Computed properties of Mn2Sb2Te5 (P-3m1)

The starting structure is that of Ge2Sb2Te5 (P-3m1), with Ge replaced by Mn.

VASP relaxed the cell in PBE+D3(BJ), with PBE PAW potentials (Mn_pv, Sb, Te), a 500 eV cutoff, Gaussian smearing of 0.1 eV.

Computing times, on virtual CPUs of a shared server
Method | k-points | One run
PBE+D3(BJ) (VASP) | 9×9×2 | 5.7 min on 4 CPUs
One run is the wall time to compute the 9-atom cell from scratch, at fixed geometry with those k-points, plus any analysis of its bands, orbitals and charges, which differs between methods.

The density of states is a broadened average over interpolated bands, and can be 20% or more from the value at the Fermi level itself. The formation energy's elemental references include antiferromagnetic fcc Mn. The spins were started parallel, and another order may lie lower.

{"space_group": "P-3m1 (No. 164)", "abc_angstrom": [4.14, 4.14, 16.689], "angles": [90, 90, 120], "sites": [["Mn", "2d", 0.6667, 0.3333, 0.0955], ["Sb", "2c", 0, 0, 0.3123], ["Te", "1a", 0, 0, 0], ["Te", "2d", 0.3333, 0.6667, 0.1878], ["Te", "2d", 0.6667, 0.3333, 0.4178]]}

Property | PBE+D3(BJ)
Formation energy (eV/atom) | −0.132
Spin moment per atom (μB) | 1.07
Volume per atom (Å³) | 27.53
Density of states at E_F (states/eV per atom) | 0.28

It has no band gap in PBE+D3(BJ), and the states at the Fermi level are mainly Mn d and Te p.

The measured lattice constant a is 4.253 Å (Sharma et al., 2026), while PBE+D3(BJ) gives 4.140 Å.